Relaxed structures: In2GaNAs2

Films of In2GaNAs2 with (100) faces were cut to different thicknesses. Each has the bulk's composition, and bare surfaces. Indices refer to the conventional cell of the ordered crystal (Imm2). The in-plane lattice was held at the bulk's, and all atoms relaxed.

The (100) surface of In2GaNAs2 (Imm2), 3.9 Å film, relaxed in PBE:
12
Lattice="5.6046 0 0 0 12.2238 0 0 0 14.9576" pbc="T T F"
As 2.517 4.057 5.965
As 2.517 8.167 5.965
Ga 1.473 6.112 6.892
N 2.664 0 7.141
In 1.719 1.89 7.319
In 1.719 10.334 7.319
In 4.522 4.222 7.639
In 4.522 8.002 7.639
N 5.467 6.112 7.817
Ga 4.275 0 8.065
As 5.319 2.055 8.993
As 5.319 10.169 8.993

The (100) surface of In2GaNAs2 (Imm2), 5.9 Å film, relaxed in PBE:
18
Lattice="5.6046 0 0 0 12.2238 0 0 0 16.9152" pbc="T T F"
As 2.725 4.286 6.091
As 2.725 7.938 6.091
N 2.803 0 6.749
In 1.805 1.866 6.72
In 1.805 10.357 6.72
Ga 1.295 6.112 6.977
Ga 3.782 0 8.458
As 5.358 1.959 8.458
In 4.124 4.336 8.458
N 5.582 6.112 8.458
In 4.124 7.888 8.458
As 5.358 10.265 8.458
Ga 1.295 6.112 9.938
N 2.803 0 10.166
In 1.805 1.866 10.196
In 1.805 10.357 10.196
As 2.725 4.286 10.825
As 2.725 7.938 10.825

The (100) surface of In2GaNAs2 (Imm2), 7.8 Å film, relaxed in PBE:
24
Lattice="5.6046 0 0 0 12.2238 0 0 0 18.8729" pbc="T T F"
As 2.721 4.271 6.051
As 2.721 7.953 6.051
In 1.842 1.884 6.845
In 1.842 10.34 6.845
N 2.784 0 6.95
Ga 1.407 6.112 7.105
In 4.255 4.33 8.275
In 4.255 7.894 8.275
As 5.39 1.923 8.474
N 0.027 6.112 8.475
As 5.39 10.301 8.474
Ga 3.796 0 8.573
Ga 0.994 6.112 10.3
N 2.829 0 10.398
As 2.588 4.189 10.399
As 2.588 8.035 10.399
In 1.453 1.782 10.598
In 1.453 10.442 10.598
Ga 4.209 0 11.767
N 5.587 6.112 11.923
In 4.644 4.228 12.028
In 4.644 7.996 12.028
As 5.523 1.841 12.822
As 5.523 10.383 12.822
